Tetragonal Hf2TiC2N from first principles

This crystal was built from Hf2ZrC2N (I4mm; itself made from HfC by substitution) by replacing Zr by Ti.

The geometry is from PBE (VASP, 520 eV cutoff) under symmetry constraints. Values from the machine-learned potential PET-MAD-S 1.6 follow a separate relaxation.

Computing times, on virtual CPUs of a shared server
Method | k-points | One run
PBE (VASP) | 12×12×12 | 2.2 min on 1 CPU
PET-MAD-S 1.6 | n/a | under 1 s on 1 CPU
One run is the wall time to compute the 6-atom cell from scratch, at fixed geometry with those k-points, plus any analysis of its bands, orbitals and charges, which differs between methods.

The formation energy's elemental references include diamond-cubic C. The plasma energy is the unscreened one, from the bands' slopes on the Fermi surface, which was sampled on a fine grid of its own, and not on the k-mesh. It is not the plasmon's energy, which is shifted by transitions between bands. Among metals that have been measured, Drude fits to optical data mostly come within 10% of such values for simple and noble metals. They are up to about 40% lower for transition metals and their compounds, and lower still for strongly correlated ones. The mean over directions is a root mean square. Spin-orbit coupling can matter with Hf: in tests on metals with 5d elements, it lowered the plasma energy by 5% typically and 17% at most. The product ρλ of resistivity and mean free path follows from the Fermi surface alone, which was sampled on a fine grid of its own, and not on the k-mesh. It assumes one mean free path λ for all electrons, and gives neither ρ nor λ by itself. The smaller it is, the less resistivity a thin film's or wire's surfaces add. As a guide to real films it is rough: among metals that have been measured, fits to resistivity against thickness match it for some, and are larger for most, at times tenfold. The mean over directions is a harmonic one. Spin-orbit coupling can matter with Hf: in tests on W and Pt, it raised ρλ by 10 to 25%.

{"space_group": "I4mm (No. 107)", "abc_angstrom": [3.194, 3.194, 13.617], "angles": [90, 90, 90], "sites": [["C", "2a", 0, 0, 0.8323], ["C", "2a", 0, 0, 0.4979], ["N", "2a", 0, 0, 0.1695], ["Ti", "2a", 0, 0, 0.3347], ["Hf", "2a", 0, 0, 0.9964], ["Hf", "2a", 0, 0, 0.6691]]}

Formation energy (eV/atom): PBE gives −1.243, PET-MAD-S 1.6 gives −1.414
Volume per atom (Å³): PBE gives 11.58, PET-MAD-S 1.6 gives 11.52
Drude plasma energy (mean over directions), in eV: PBE gives 5.20
Resistivity times mean free path, ρλ (mean over directions), in 10⁻¹⁶ Ω m²: PBE gives 13.5

It has no band gap in PBE, and the states at the Fermi level are mainly Ti d and Hf d.

At 0 K, PET-MAD-S 1.6 finds no imaginary vibration in a supercell of 24 atoms.